Relaxed structures: Ga3AlP3As

One point defect at a time was put into Ga3AlP3As: P vacancy (site 2 of 3); P vacancy (site 3 of 3); As vacancy. The perfect cell has 32 atoms. Its lattice was held, and the atoms relaxed.

A neutral P vacancy (site 2 of 3) in Ga3AlP3As (R3m), 32-atom cell, relaxed in PBEsol (VASP):
{"group": "R3m", "cell": {"a": 7.775, "c": 38.111}, "sites": [["Al", "3a", 0, 0, 0.2486], ["Al", "9b", 0.0005, 0.5002, 0.2484], ["As", "3a", 0, 0, 0.938], ["As", "9b", 0.1676, 0.3352, 0.2726], ["Ga", "3a", 0, 0, 0.0022], ["Ga", "3a", 0, 0, 0.499], ["Ga", "3a", 0, 0, 0.7424], ["Ga", "9b", 0.0021, 0.5011, 0.7512], ["Ga", "9b", 0.0032, 0.5016, 0.4983], ["Ga", "9b", 0.1683, 0.3366, 0.3375], ["P", "3a", 0, 0, 0.1851], ["P", "3a", 0, 0, 0.4373], ["P", "9b", 0.0001, 0.5001, 0.1861], ["P", "9b", 0.0012, 0.5006, 0.6895], ["P", "9b", 0.0072, 0.5036, 0.4359]]}

A neutral P vacancy (site 3 of 3) in Ga3AlP3As (R3m), 32-atom cell, spin-polarized, relaxed in PBEsol (VASP):
{"group": "R3m", "cell": {"a": 7.775, "c": 38.111}, "sites": [["Al", "3a", 0, 0, 0.7359], ["Al", "9b", 0.0036, 0.5018, 0.7493], ["As", "3a", 0, 0, 0.438], ["As", "9b", 0.0153, 0.5077, 0.4358], ["Ga", "3a", 0, 0, 0.2513], ["Ga", "3a", 0, 0, 0.502], ["Ga", "3a", 0, 0, 0.9995], ["Ga", "9b", 0.0002, 0.5001, 0.251], ["Ga", "9b", 0.004, 0.502, 0.5009], ["Ga", "9b", 0.1678, 0.3355, 0.335], ["P", "3a", 0, 0, 0.1874], ["P", "3a", 0, 0, 0.9378], ["P", "9b", 0.0001, 0.5001, 0.189], ["P", "9b", 0.0019, 0.501, 0.6873], ["P", "9b", 0.1681, 0.3361, 0.2724]]}

A neutral As vacancy in Ga3AlP3As (R3m), 32-atom cell, relaxed in PBEsol (VASP):
{"group": "R3m", "cell": {"a": 7.775, "c": 38.111}, "sites": [["Al", "3a", 0, 0, 0.2486], ["Al", "9b", 0.1796, 0.3593, 0.5835], ["As", "9b", 0.168, 0.336, 0.271], ["Ga", "3a", 0, 0, 0.5009], ["Ga", "3a", 0, 0, 0.7503], ["Ga", "3a", 0, 0, 0.9967], ["Ga", "9b", 0.0003, 0.5001, 0.4993], ["Ga", "9b", 0.0012, 0.5006, 0.0019], ["Ga", "9b", 0.0015, 0.5008, 0.75], ["P", "3a", 0, 0, 0.1863], ["P", "3a", 0, 0, 0.4372], ["P", "3a", 0, 0, 0.6885], ["P", "9b", 0.0001, 0.5, 0.4373], ["P", "9b", 0.0036, 0.5018, 0.6874], ["P", "9b", 0.1686, 0.3373, 0.5209]]}
